Crystal record: Ca6NiPd2In3 (Cmmm)

Ca6NiPd2In3 was derived from Ca2PdIn (P4/mmm) by replacing 33.3% of the Pd by Ni in an ordered pattern.

r2SCAN: meta-GGA DFT, gave the structure
HSE06: hybrid DFT, relaxed for itself
PBEsol: plane-wave DFT, relaxed for itself
PET-OMat-S: machine-learned potential, relaxed for itself

Computing times, on virtual CPUs of a shared AMD EPYC server
Method | k-points | One run
r2SCAN | 6×4×6 | 2.3 min on 1 CPU
PBEsol | 6×4×6 | 81 s on 1 CPU
r2SCAN (second run) | 6×4×6 | 78 s on 1 CPU
HSE06 | 6×4×6 | 65 s on 8 CPUs
HISS | 6×4×6 | 85 s on 8 CPUs
PET-OMat-S | n/a | under 1 s on 1 CPU
One run is the wall time to compute the 12-atom cell from scratch, at fixed geometry with those k-points, plus any analysis of its bands, orbitals and charges, which differs between methods.

The properties listed below are for a state with no moment on Ni. HSE06 tends to make a metal's bands too wide and its moments too large, so a GGA is often nearer to measurement. The density of states is a broadened average over interpolated bands, and can be 20% or more from the value at the Fermi level itself.

Orthorhombic, Cmmm (No. 65), with a = 5.024 Å, b = 15.031 Å, c = 7.785 Å
Ca 4k (0, 0, 0.218), 8n (0, 0.3348, 0.219)
Ni 2b (0, 1/2, 0)
Pd 4i (0, 0.1664, 0)
In 2c (0, 1/2, 1/2), 4j (0, 0.1671, 1/2)

At 0 K, r2SCAN finds no imaginary vibration at the zone centre, though PET-OMat-S finds a vibration that is very soft or unstable.

Property | r2SCAN | HSE06 | PBEsol | PET-OMat-S
Formation energy (eV/atom) | −0.460 | −0.453 | −0.422 | −0.438
Volume per atom (Å³) | 24.49 | 25.08 | 23.71 | 25.02
Bulk modulus (GPa) | n/a | n/a | 47 | 41
Density of states within 0.4 eV of E_F (states/eV per atom) | 0.53 | 0.43 | 0.56 | n/a
Shear modulus (GPa) | n/a | n/a | 23 | 18
Debye temperature from elasticity (K) | n/a | n/a | 250 | 224

It has no band gap in r2SCAN. It has none in HSE06 or HISS either.